Crystal record: TlFeGaF6 (P42nm)

The starting structure is that of LiNiRhF6 (P42nm), with Ni replaced by Fe, Rh replaced by Ga, and Li replaced by Tl.

VASP relaxed the atoms and the lattice in PBE+U, with PBE PAW potentials (F, Fe_pv, Ga_d, Tl_d), a 520 eV cutoff, Gaussian smearing of 0.05 eV, U = 5.3 eV on Fe d and 4×4×2 k-points along the computed cell's own vectors. r2SCAN was run once at that geometry, with no U, from the same starting spins. The spins are collinear and spin–orbit coupling is left out, so no moment has an orbital part. An atom's moment is the part within a sphere round it, so the atoms' moments needn't add up to the cell's. In a test, such moments on V to Ni lay typically 0.2 to 0.4 μB from measured ordered moments. In a test, a search of spin orders like the one below ended with antiparallel spins for three in four known antiferromagnets, and with parallel ones for seven in eight ferromagnets.

Computing times, on virtual CPUs of a shared Intel Xeon server
Method | k-points | Work | Runs | Total CPU time
PBE+U (VASP) | 4×4×2 | 1 cell of 18 atoms, relaxed | 3 | 65 min
r2SCAN (VASP) | 4×4×2 | 1 cell of 18 atoms, fixed geometry | 1 | 68 min
A total includes any relaxation, mostly from another method's geometry, and further runs for band edges, spin states, other properties or references, whose cells and meshes can differ.

The PBE+U formation energy is against the pure elements, each relaxed by the same method but with no U on Fe. It includes the fitted corrections of Wang et al. (2021) that the Materials Project uses: −0.462 eV for each F and −2.256 eV for each Fe. In a test on known compounds, such values lay typically 0.05 eV per atom from measured enthalpies, and over 0.18 in one case of ten. It doesn't show whether the crystal is stable against other compounds.

Property | Method and value
Net spin moment of the 18-atom cell | PBE+U gives 8.00 μB, r2SCAN gives 8.00 μB
Formation energy | PBE+U gives −2.555 eV/atom
Volume | PBE+U gives 15.32 Å³ per atom

In PBE+U the state given has parallel spins, and a gap at the computed k-points. Its spins started with sizes of 5 μB on Fe. The crystal was first relaxed from a start with parallel spins, and one other pattern of signs was then tried at that geometry. The first state is the one given. The other had antiparallel spins that cancel, and lay within 1 meV per atom of Fe of it, above or below. So small a difference leaves the true order open. The relaxation kept the symmetry of the atoms and their starting spins. Any distortions of under 0.02 Å were then averaged out.

The crystal is tetragonal, P42nm (No. 102), with a = 5.263 Å, c = 9.954 Å. These and the sites are of the conventional cell, and the computed one has 18 atoms.

Element | Site | Position | Spin moment in PBE+U (μB) | Spin moment in r2SCAN (μB)
F | 4c | 0.1588, 0.8412, 0.4885 | 0.02 | 0.03
F | 4c | 0.2277, 0.7723, 0.2140 | 0.02 | 0.04
F | 4c | 0.2493, 0.2493, 0.2988 | 0.01 | 0.01
Fe | 2a | 0, 0, 0.6694 | 3.80 | 3.72
Ga | 2a | 0, 0, 0.3318 | 0.01 | 0.01
Tl | 2a | 0, 0, 0.9964 | 0.00 | 0.00